Relaxed structures: Mn3Sn

In Mn3Sn, the spins of the Mn atoms were started parallel, alternating in sign from one plane of Mn to the next, or absent. The atoms, the lattice and the sizes of the moments relaxed in each state.

Mn3Sn (P63/mmc), spins ferromagnetic, relaxed in PBE (VASP):
{"group": "P6_3/mmc", "cell": {"a": 5.447, "c": 4.314}, "sites": [["Mn", "6h", 0.1508, 0.3016, 0.25], ["Sn", "2d", "1/3", "2/3", 0.75]]}

Mn3Sn (P63/mmc), spins alternating (0001) planes, relaxed in PBE (VASP):
{"group": "P6_3/mmc", "cell": {"a": 5.441, "c": 4.362}, "sites": [["Mn", "6h", 0.1536, 0.3072, 0.25], ["Sn", "2d", "1/3", "2/3", 0.75]]}

Mn3Sn (P63/mmc), no spin, relaxed in PBE (VASP):
{"group": "P6_3/mmc", "cell": {"a": 5.467, "c": 4.153}, "sites": [["Mn", "6h", 0.1464, 0.2928, 0.25], ["Sn", "2d", "1/3", "2/3", 0.75]]}
